Computed properties of HfMgZn4 (Pmma)

This crystal was derived from MgZn2 (Fd-3m) by making a 2 + 2 superlattice of Mg and Hf (001) planes.

Method
VASP relaxed the cell in PBE, with PBE PAW potentials (Mg, Zn, Hf_pv), a 450 eV cutoff, Gaussian smearing of 0.1 eV. A copy was also relaxed with the machine-learned potential PET-MAD-S 1.6.

Computing times, on virtual CPUs of a shared server
Method | k-points | One run
PBE (VASP) | 6×6×4 | 2.9 min on 2 CPUs
PET-MAD-S 1.6 | n/a | under 1 s on 1 CPU
One run is the wall time to compute the 12-atom cell from scratch, at fixed geometry with those k-points, plus any analysis of its bands, orbitals and charges, which differs between methods.

The density of states is a broadened average over interpolated bands, and can be 20% or more from the value at the Fermi level itself.

Structure
data_HfMgZn4
_symmetry_space_group_name_H-M 'Pmma'
_symmetry_Int_Tables_number 51
_cell_length_a 5.259
_cell_length_b 5.186
_cell_length_c 7.296
_cell_angle_alpha 90
_cell_angle_beta 90
_cell_angle_gamma 90
loop_
_atom_site_label
_atom_site_fract_x
_atom_site_fract_y
_atom_site_fract_z
Hf1 0.25 0.5 0.378
Mg1 0.25 0 0.1227
Zn1 0.25 0.2552 0.7448
Zn2 0 0 0.5
Zn3 0 0.5 0

Stability
At 0 K, PET-MAD-S 1.6 finds no imaginary vibration in a supercell of 48 atoms.

Properties
Property | PBE | PET-MAD-S 1.6
Formation energy (eV/atom) | −0.171 | −0.233
Volume per atom (Å³) | 16.58 | 16.05
Bulk modulus (GPa) | n/a | 87
Density of states within 0.4 eV of E_F (states/eV per atom) | 0.49 | n/a

It has no band gap in PBE, and the states at the Fermi level are mainly Hf d and Zn p.